Relaxed structures: SnPtS3Se

One point defect at a time was put into SnPtS3Se: Se-on-S antisite (next to 2 Pt and 1 Sn); S-on-Pt antisite; Sn interstitial. The perfect cell has 24 atoms. Its lattice was held, and the atoms relaxed.

SnPtS3Se (Ima2), relaxed in PBEsol (GPAW):
{"group": "Ima2", "cell": {"a": 7.471, "b": 10.161, "c": 7.151}, "sites": [["Pt", "4b", 0.25, 0.2498, 0.9997], ["S", "4b", 0.25, 0.0141, 0.495], ["S", "8c", 0.0389, 0.2497, 0.7486], ["Se", "4b", 0.25, 0.0028, 0.0141], ["Sn", "4a", 0, 0, 0.7442]]}

SnPtS3Se (Ima2), relaxed in PBE (CP2K):
{"group": "Ima2", "cell": {"a": 7.668, "b": 10.386, "c": 7.241}, "sites": [["Pt", "4b", 0.25, 0.25, 0.5], ["S", "4b", 0.25, 0.017, 0.4952], ["S", "8c", 0.0421, 0.249, 0.7486], ["Se", "4b", 0.25, 0.0046, 0.013], ["Sn", "4a", 0, 0, 0.7448]]}

A neutral Se-on-S antisite (next to 2 Pt and 1 Sn) in SnPtS3Se (Ima2), 24-atom cell, relaxed in r2SCAN (VASP):
24
Lattice="0 0 7.1955 -7.5239 0 0 0 -10.2303 0" pbc="T T T"
S -1.851 -5.25 0.01
S -5.621 -4.984 0.017
Pt -5.647 -2.567 0.001
S -0.296 -7.69 1.807
Se -3.589 -7.597 1.806
S -7.237 -2.556 1.808
S -4.059 -2.556 1.81
Sn -3.782 -0.023 1.844
Sn -0.015 -0.006 1.842
Se -5.626 -5.083 3.518
Se -1.849 -5.144 3.524
S -1.894 -10.082 3.614
Pt -1.866 -7.662 3.614
Pt -5.649 -2.566 3.6
S -5.661 -0.155 3.618
S -0.244 -7.674 5.405
S -3.451 -7.645 5.404
Sn -7.495 -5.133 5.443
Sn -3.739 -5.102 5.438
S -7.233 -2.587 5.407
S -4.058 -2.564 5.406
Se -1.897 -10.187 7.117
Se -5.661 -0.054 7.112
Pt -1.866 -7.664 7.179

A neutral Se-on-S antisite (next to 2 Pt and 1 Sn) in SnPtS3Se (Ima2), 24-atom cell, relaxed in PBEsol (GPAW):
24
Lattice="0 0 7.1514 -7.4706 0 0 0 -10.1615 0" pbc="T T T"
S -1.831 -5.219 0.028
S -5.573 -4.949 0.037
Pt -5.607 -2.55 0.003
S -0.295 -7.632 1.797
Se -3.57 -7.526 1.797
S -7.186 -2.552 1.798
S -4.031 -2.545 1.8
Sn -3.761 -0.015 1.831
Sn -0.02 -0.009 1.829
Se -5.578 -5.06 3.474
Se -1.83 -5.102 3.482
S -1.887 -10.009 3.61
Pt -1.853 -7.608 3.593
Pt -5.609 -2.551 3.578
S -5.626 -0.158 3.615
S -3.428 -7.6 5.372
S -0.243 -7.638 5.373
Sn -7.435 -5.104 5.408
Sn -3.706 -5.064 5.403
S -7.181 -2.565 5.376
S -4.03 -2.534 5.374
Se -5.627 -0.046 7.047
Se -1.89 -10.125 7.053
Pt -1.853 -7.614 7.136

A neutral Se-on-S antisite (next to 2 Pt and 1 Sn) in SnPtS3Se (Ima2), 24-atom cell, relaxed in PBE (CP2K):
24
Lattice="0 0 7.2408 -7.6678 0 0 0 -10.3862 0" pbc="T T T"
S -1.882 -5.365 0.026
S -5.724 -5.027 0.035
Pt -5.754 -2.607 0.001
S -0.328 -7.807 1.82
Se -3.646 -7.711 1.82
S -7.35 -2.6 1.821
S -4.162 -2.594 1.822
Sn -3.856 -0.017 1.849
Sn -0.018 -0.007 1.848
Se -5.73 -5.152 3.526
Se -1.88 -5.234 3.534
Pt -1.9 -7.78 3.639
Pt -5.756 -2.605 3.621
S -1.932 -10.202 3.654
S -5.771 -0.191 3.658
S -3.491 -7.762 5.44
S -0.276 -7.795 5.441
S -7.346 -2.626 5.443
S -4.16 -2.599 5.441
Sn -7.635 -5.211 5.472
Sn -3.807 -5.177 5.465
Se -1.936 -10.332 7.148
Se -5.772 -0.066 7.143
Pt -1.901 -7.78 7.222

A neutral S-on-Pt antisite in SnPtS3Se (Ima2), 24-atom cell, relaxed in r2SCAN (VASP):
24
Lattice="0 0 7.1955 -7.5239 0 0 0 -10.2303 0" pbc="T T T"
S -5.643 -4.969 0.02
Pt -5.643 -2.56 0.001
S -3.497 -7.627 1.79
S -0.265 -7.627 1.79
S -7.228 -2.549 1.8
S -4.058 -2.549 1.8
Sn -3.733 -0.005 1.897
Sn -0.029 -0.005 1.897
Se -1.881 -5.151 3.426
S -1.881 -7.571 3.483
Se -5.643 -5.077 3.498
Pt -5.643 -2.565 3.597
S -5.643 -0.145 3.64
S -1.881 -0.029 3.621
Sn -7.497 -5.157 5.428
Sn -3.789 -5.157 5.428
S -7.235 -2.593 5.397
S -4.051 -2.593 5.397
S -3.567 -7.663 5.498
S -0.195 -7.663 5.498
Se -1.881 -10.154 7.142
S -1.881 -5.226 7.146
Pt -1.881 -7.638 7.189
Se -5.643 -0.031 7.161

A neutral S-on-Pt antisite in SnPtS3Se (Ima2), 24-atom cell, relaxed in PBEsol (GPAW):
24
Lattice="0 0 7.1514 -7.4706 0 0 0 -10.1615 0" pbc="T T T"
Pt -1.868 -7.61 0
S -5.603 -4.943 0.011
Pt -5.603 -2.541 0.002
S -3.491 -7.57 1.768
S -0.245 -7.57 1.768
S -7.179 -2.523 1.797
S -4.027 -2.523 1.797
Sn -3.725 -10.134 1.889
Sn -0.01 -10.134 1.889
Se -1.868 -5.097 3.387
Se -5.603 -5.046 3.439
S -1.868 -7.584 3.544
Pt -5.603 -2.543 3.577
S -1.868 -10.1 3.661
S -5.603 -0.144 3.651
S -3.514 -7.656 5.431
S -0.221 -7.656 5.431
Sn -7.462 -5.121 5.36
Sn -3.744 -5.121 5.36
S -7.182 -2.564 5.369
S -4.023 -2.564 5.369
Se -1.868 -10.114 7.111
S -1.868 -5.216 7.113
Se -5.603 -0.025 7.091

A neutral S-on-Pt antisite in SnPtS3Se (Ima2), 24-atom cell, relaxed in PBE (CP2K):
24
Lattice="0 0 7.2408 -7.6678 0 0 0 -10.3862 0" pbc="T T T"
Pt -1.917 -7.769 0.001
S -5.751 -5.017 0.022
S -3.559 -7.753 1.785
S -0.275 -7.753 1.785
S -7.343 -2.58 1.817
S -4.158 -2.58 1.817
Sn -3.819 -10.372 1.894
Sn -0.015 -10.372 1.894
Se -1.917 -5.221 3.452
Se -5.751 -5.142 3.502
S -1.917 -7.746 3.574
Pt -5.751 -2.599 3.619
S -1.917 -10.33 3.68
S -5.751 -0.178 3.681
Sn -7.656 -5.228 5.44
Sn -3.846 -5.228 5.44
S -7.347 -2.622 5.435
S -4.155 -2.622 5.435
S -3.589 -7.8 5.519
S -0.245 -7.8 5.519
Se -1.917 -10.312 7.188
S -1.917 -5.353 7.214
Pt -5.751 -2.598 7.239
Se -5.751 -0.044 7.177

A neutral Sn interstitial in SnPtS3Se (Ima2), 24-atom cell, relaxed in r2SCAN (VASP):
25
Lattice="0 0 7.1955 -7.5239 0 0 0 -10.2303 0" pbc="T T T"
Pt -1.881 -7.67 0.018
S -1.881 -5.25 0.027
S -5.643 -4.943 0.032
Sn -7.481 -10.178 1.798
Sn -3.805 -10.178 1.798
S -3.464 -7.674 1.838
S -0.298 -7.674 1.838
S -7.283 -2.512 1.858
S -4.003 -2.512 1.858
Se -5.643 -5.07 3.512
S -1.881 -10.174 3.577
Pt -1.881 -7.697 3.623
Se -1.881 -5.132 3.552
Pt -5.643 -2.549 3.603
Sn -1.881 -2.482 3.626
S -5.643 -0.129 3.616
S -3.467 -7.683 5.416
S -0.295 -7.683 5.416
S -7.286 -2.588 5.359
S -4 -2.588 5.359
Sn -7.498 -5.166 5.47
Sn -3.788 -5.166 5.47
Se -1.881 -10.193 7.116
Se -5.643 -0.055 7.074
Pt -5.643 -2.554 7.19

A neutral Sn interstitial in SnPtS3Se (Ima2), 24-atom cell, relaxed in PBEsol (GPAW):
25
Lattice="0 0 7.1514 -7.4706 0 0 0 -10.1615 0" pbc="T T T"
Pt -1.868 -7.619 0.021
S -1.868 -5.216 0.044
S -5.603 -4.905 0.055
Sn -7.427 -10.11 1.785
Sn -3.779 -10.11 1.785
S -3.439 -7.608 1.829
S -0.296 -7.608 1.829
S -7.227 -2.503 1.839
S -3.979 -2.503 1.839
Se -1.868 -5.107 3.511
Se -5.603 -5.043 3.468
S -1.868 -10.087 3.57
Pt -1.868 -7.648 3.605
Pt -5.603 -2.534 3.58
Sn -1.868 -2.46 3.605
S -5.603 -0.133 3.614
S -7.229 -2.563 5.333
S -3.977 -2.563 5.333
S -3.443 -7.646 5.387
S -0.292 -7.646 5.387
Sn -7.445 -5.13 5.434
Sn -3.761 -5.13 5.434
Se -5.603 -0.046 7.003
Se -1.868 -10.133 7.053
Pt -5.603 -2.534 7.147

A neutral Sn interstitial in SnPtS3Se (Ima2), 24-atom cell, relaxed in PBE (CP2K):
25
Lattice="0 0 7.2408 -7.6678 0 0 0 -10.3862 0" pbc="T T T"
Pt -1.917 -7.787 0.017
S -1.917 -5.367 0.047
S -5.751 -4.986 0.058
Sn -7.624 -10.33 1.801
Sn -3.877 -10.33 1.801
S -3.504 -7.783 1.85
S -0.329 -7.783 1.85
S -7.383 -2.547 1.863
S -4.118 -2.547 1.863
Se -5.751 -5.139 3.52
S -1.917 -10.293 3.606
Pt -1.917 -7.815 3.645
Se -1.917 -5.219 3.571
Pt -5.751 -2.588 3.622
Sn -1.917 -2.511 3.66
S -5.751 -0.165 3.654
S -7.383 -2.633 5.399
S -4.118 -2.633 5.399
S -3.507 -7.808 5.451
S -0.327 -7.808 5.451
Sn -7.64 -5.248 5.502
Sn -3.862 -5.248 5.502
Se -1.917 -10.336 7.145
Se -5.751 -0.064 7.097
Pt -5.751 -2.592 7.237
